AgMnF3 (R-3)

The starting structure is that of AgZnF3 (R-3), with Zn replaced by Mn.

Method
VASP relaxed the atoms and the lattice in PBE+U, with PBE PAW potentials (F, Mn_pv, Ag), a 520 eV cutoff, Gaussian smearing of 0.05 eV, U = 3.9 eV on Mn d and 5×5×5 k-points along the computed cell's own vectors. r2SCAN was run once at that geometry, with no U, from the same starting spins. The spins are collinear and spin–orbit coupling is left out, so no moment has an orbital part. An atom's moment is the part within a sphere round it, so the atoms' moments needn't add up to the cell's. In a test, such moments on V to Ni lay typically 0.2 to 0.4 μB from measured ordered moments. In a test, a search of spin orders like the one below ended with antiparallel spins for three in four known antiferromagnets, and with parallel ones for seven in eight ferromagnets.

Computing times, on virtual CPUs of a shared Intel Xeon server
Method | k-points | Work | Runs | Total CPU time
PBE+U (VASP) | 5×5×5 | 1 cell of 10 atoms, relaxed | 7 | 2.4 h
r2SCAN (VASP) | 5×5×5 | 1 cell of 10 atoms, fixed geometry | 1 | 32 min
A total includes any relaxation, mostly from another method's geometry, and further runs for band edges, spin states, other properties or references, whose cells and meshes can differ.

The PBE+U formation energy is against the pure elements, each relaxed by the same method but with no U on Mn. It includes the fitted corrections of Wang et al. (2021) that the Materials Project uses: −0.462 eV for each F and −1.668 eV for each Mn. In a test on known compounds, such values lay typically 0.05 eV per atom from measured enthalpies, and over 0.18 in one case of ten. It doesn't show whether the crystal is stable against other compounds.

Results
Net spin moment of the 10-atom cell: PBE+U gives 0.00 μB, r2SCAN gives 0.00 μB
Formation energy: PBE+U gives −2.243 eV/atom
Volume: PBE+U gives 15.52 Å³ per atom

In PBE+U the state given has antiparallel spins that cancel, and a gap at the computed k-points. Its spins started with sizes of 5 μB on Mn. The crystal was first relaxed from a start with parallel spins, and two other patterns of signs were then tried at that geometry. The lower lay 1 meV per atom of Mn below the first state, so it was relaxed in its turn and is the one given. The first had parallel spins, with a net moment of 10.00 μB for this cell. So small a difference leaves the true order open. The relaxation kept the symmetry of the atoms and their starting spins. Any distortions of under 0.02 Å were then averaged out.

Structure
The crystal is trigonal (R-3). Its 10-atom cell in JSON:
{"lattice_angstrom": [[2.8663, 1.6548, 5.4541], [-2.8663, 1.6548, 5.4541], [0.0, -3.3097, 5.4541]], "species": ["F", "F", "F", "F", "F", "F", "Mn", "Mn", "Ag", "Ag"], "fractional": [[0.2989, 0.5422, 0.9429], [0.5422, 0.9429, 0.2989], [0.9429, 0.2989, 0.5422], [0.7011, 0.4578, 0.0571], [0.0571, 0.7011, 0.4578], [0.4578, 0.0571, 0.7011], [0.3426, 0.3426, 0.3426], [0.6574, 0.6574, 0.6574], [0.1396, 0.1396, 0.1396], [0.8604, 0.8604, 0.8604]]}

Spin moments in μB, in the same order of atoms:
PBE+U: 0.00 0.00 0.00 0.00 0.00 0.00 4.67 −4.67 0.00 0.00
r2SCAN: 0.00 0.00 0.00 0.00 0.00 0.00 4.61 −4.61 0.00 0.00